Orthorhombic KYSn2O6 from first principles

KYSn2O6 was modelled from KLaHf2O6 (Cm; itself made from BaTiO3 by substitution) by replacing La by Y, then replacing Hf by Sn.

Structure relaxed by r2SCAN in the program VASP. Also run on that structure: the hybrid HSEsol (VASP). Relaxed separately: PBEsol (VASP).

Computing times, on virtual CPUs of a shared Intel Xeon server
Method | k-points | One run
r2SCAN (VASP) | 7×7×3 | not given
r2SCAN (GPAW) | 7×7×3 | 6.5 min on 8 CPUs
PBEsol (VASP) | 7×7×3 | not given
LAK (VASP) | 7×7×3 | not given
HSEsol (VASP) | 4×4×2 | not given
One run is the wall time to compute the 10-atom cell from scratch, at fixed geometry with those k-points, plus any analysis of its bands, orbitals and charges, which differs between methods.

A machine-learned potential finds that this structure, once disturbed, distorts and gains at least 59 meV per atom.

The crystal is orthorhombic (Amm2). Its primitive cell in JSON:
{"lattice_angstrom": [[2.884, -2.8368, 0.0058], [2.884, 2.8368, 0.0058], [-0.0163, 0.0, 8.098]], "species": ["O", "O", "O", "O", "O", "O", "K", "Y", "Sn", "Sn"], "fractional": [[0.0088, 0.5249, 0.2832], [0.5249, 0.0088, 0.2832], [0.5369, 0.5369, 0.4971], [0.0088, 0.5249, 0.711], [0.5249, 0.0088, 0.711], [0.505, 0.505, 0.9971], [0.0034, 0.0034, 0.9971], [0.9384, 0.9384, 0.4971], [0.5033, 0.5033, 0.2448], [0.5033, 0.5033, 0.7494]]}

Band gap (eV): r2SCAN gives 2.24, HSEsol gives 3.06, PBEsol gives 1.41
Formation energy (eV/atom): r2SCAN gives −2.329, PBEsol gives −2.166
Volume per atom (Å³): r2SCAN gives 13.25, PBEsol gives 13.27
Harmonic-mean electron mass (m_e): r2SCAN gives 0.248, PBEsol gives 0.223

In r2SCAN the gap is indirect; the valence edge is mainly O p; the conduction edge is mainly Sn s and O s.

At 0 K, the machine-learned potential MACE-MPA-0+D3(BJ) finds it unstable, with imaginary vibration at the zone centre (down to 59i cm⁻¹).